Relaxed structures: BaYCuNiO5

One point defect at a time was put into BaYCuNiO5: Cu vacancy; Y vacancy; O interstitial. The perfect cell has 36 atoms. Its lattice was held, and the atoms relaxed.

BaYCuNiO5 (P4mm), relaxed in r2SCAN+rVV10:
{"group": "P4mm", "cell": {"a": 3.828, "c": 7.368}, "sites": [["Ba", "1a", 0, 0, 0.0025], ["Cu", "1b", 0.5, 0.5, 0.2725], ["Ni", "1b", 0.5, 0.5, 0.7345], ["O", "1b", 0.5, 0.5, 0.9901], ["O", "2c", 0, 0.5, 0.3095], ["O", "2c", 0, 0.5, 0.6925], ["Y", "1a", 0, 0, 0.4978]]}

A neutral Cu vacancy in BaYCuNiO5 (P4mm), 36-atom cell, spin-polarized, relaxed in r2SCAN:
{"group": "I4mm", "cell": {"a": 7.675, "c": 14.837}, "sites": [["Ba", "8c", 0.2436, 0.2436, 0.7448], ["Cu", "2a", 0, 0, 0.1191], ["Cu", "4b", 0, 0.5, 0.106], ["Ni", "2a", 0, 0, 0.3773], ["Ni", "2a", 0, 0, 0.8894], ["Ni", "4b", 0, 0.5, 0.3817], ["O", "2a", 0, 0, 0.2506], ["O", "2a", 0, 0, 0.7702], ["O", "4b", 0, 0.5, 0.2561], ["O", "8d", 0, 0.2469, 0.9074], ["O", "8d", 0, 0.2479, 0.4027], ["O", "8d", 0, 0.2522, 0.0953], ["O", "8d", 0, 0.2644, 0.5938], ["Y", "8c", 0.2426, 0.2426, 0.5033]]}

A neutral Cu vacancy in BaYCuNiO5 (P4mm), 36-atom cell, spin-polarized, relaxed in PBEsol (doubtful):
{"group": "I4mm", "cell": {"a": 7.631, "c": 14.74}, "sites": [["Ba", "8c", 0.2433, 0.2433, 0.7443], ["Cu", "2a", 0, 0, 0.1168], ["Cu", "4b", 0, 0.5, 0.1073], ["Ni", "2a", 0, 0, 0.3768], ["Ni", "2a", 0, 0, 0.8876], ["Ni", "4b", 0, 0.5, 0.3816], ["O", "2a", 0, 0, 0.2517], ["O", "2a", 0, 0, 0.767], ["O", "4b", 0, 0.5, 0.2566], ["O", "8d", 0, 0.2478, 0.4027], ["O", "8d", 0, 0.2499, 0.0956], ["O", "8d", 0, 0.2513, 0.9067], ["O", "8d", 0, 0.2619, 0.5948], ["Y", "8c", 0.2423, 0.2423, 0.5041]]}

A neutral Y vacancy in BaYCuNiO5 (P4mm), 36-atom cell, relaxed in r2SCAN:
{"group": "I4mm", "cell": {"a": 7.675, "c": 14.837}, "sites": [["Ba", "2a", 0, 0, 0.0015], ["Ba", "2a", 0, 0, 0.4881], ["Ba", "4b", 0, 0.5, 0.4996], ["Cu", "8c", 0.2466, 0.2466, 0.3633], ["Ni", "8c", 0.2436, 0.2436, 0.1304], ["O", "8c", 0.2498, 0.2498, 0.0069], ["O", "8d", 0, 0.2457, 0.8439], ["O", "8d", 0, 0.249, 0.6539], ["O", "8d", 0, 0.2642, 0.1466], ["O", "8d", 0, 0.2703, 0.356], ["Y", "2a", 0, 0, 0.7483], ["Y", "4b", 0, 0.5, 0.2525]]}

A neutral Y vacancy in BaYCuNiO5 (P4mm), 36-atom cell, relaxed in PBEsol:
{"group": "I4mm", "cell": {"a": 7.631, "c": 14.74}, "sites": [["Ba", "2a", 0, 0, 0.4889], ["Ba", "2a", 0, 0, 0.999], ["Ba", "4b", 0, 0.5, 0], ["Cu", "8c", 0.2465, 0.2465, 0.3644], ["Ni", "8c", 0.2423, 0.2423, 0.13], ["O", "8c", 0.2497, 0.2497, 0.0054], ["O", "8d", 0, 0.2451, 0.8442], ["O", "8d", 0, 0.2492, 0.6541], ["O", "8d", 0, 0.2658, 0.147], ["O", "8d", 0, 0.2714, 0.3563], ["Y", "2a", 0, 0, 0.7474], ["Y", "4b", 0, 0.5, 0.2527]]}

A neutral O interstitial in BaYCuNiO5 (P4mm), 36-atom cell, relaxed in r2SCAN:
{"group": "I4mm", "cell": {"a": 7.675, "c": 14.837}, "sites": [["Ba", "8c", 0.248, 0.248, 0.2513], ["Cu", "2a", 0, 0, 0.1101], ["Cu", "2a", 0, 0, 0.6285], ["Cu", "4b", 0, 0.5, 0.1185], ["Ni", "2a", 0, 0, 0.3811], ["Ni", "2a", 0, 0, 0.8866], ["Ni", "4b", 0, 0.5, 0.3813], ["O", "2a", 0, 0, 0.2567], ["O", "2a", 0, 0, 0.5027], ["O", "2a", 0, 0, 0.7558], ["O", "4b", 0, 0.5, 0.2583], ["O", "8d", 0, 0.2505, 0.9071], ["O", "8d", 0, 0.2506, 0.0947], ["O", "8d", 0, 0.2593, 0.4], ["O", "8d", 0, 0.2617, 0.6066], ["Y", "8c", 0.238, 0.238, 0.5044]]}

A neutral O interstitial in BaYCuNiO5 (P4mm), 36-atom cell, relaxed in PBEsol:
{"group": "I4mm", "cell": {"a": 7.631, "c": 14.74}, "sites": [["Ba", "8c", 0.2482, 0.2482, 0.2514], ["Cu", "2a", 0, 0, 0.1113], ["Cu", "2a", 0, 0, 0.629], ["Cu", "4b", 0, 0.5, 0.1195], ["Ni", "2a", 0, 0, 0.3795], ["Ni", "2a", 0, 0, 0.8863], ["Ni", "4b", 0, 0.5, 0.3806], ["O", "2a", 0, 0, 0.2545], ["O", "2a", 0, 0, 0.5024], ["O", "2a", 0, 0, 0.7571], ["O", "4b", 0, 0.5, 0.257], ["O", "8d", 0, 0.2505, 0.9077], ["O", "8d", 0, 0.2507, 0.0946], ["O", "8d", 0, 0.2588, 0.4001], ["O", "8d", 0, 0.2601, 0.607], ["Y", "8c", 0.2378, 0.2378, 0.5041]]}

A neutral O interstitial in BaYCuNiO5 (P4mm), 36-atom cell, relaxed in r2SCAN+rVV10:
{"group": "I4mm", "cell": {"a": 7.657, "c": 14.735}, "sites": [["Ba", "8c", 0.2481, 0.2481, 0.2513], ["Cu", "2a", 0, 0, 0.11], ["Cu", "2a", 0, 0, 0.6288], ["Cu", "4b", 0, 0.5, 0.1184], ["Ni", "2a", 0, 0, 0.3805], ["Ni", "2a", 0, 0, 0.8873], ["Ni", "4b", 0, 0.5, 0.3815], ["O", "2a", 0, 0, 0.2556], ["O", "2a", 0, 0, 0.5027], ["O", "2a", 0, 0, 0.7563], ["O", "4b", 0, 0.5, 0.2579], ["O", "8d", 0, 0.2506, 0.9071], ["O", "8d", 0, 0.2507, 0.0951], ["O", "8d", 0, 0.2589, 0.3996], ["O", "8d", 0, 0.2614, 0.607], ["Y", "8c", 0.238, 0.238, 0.5043]]}
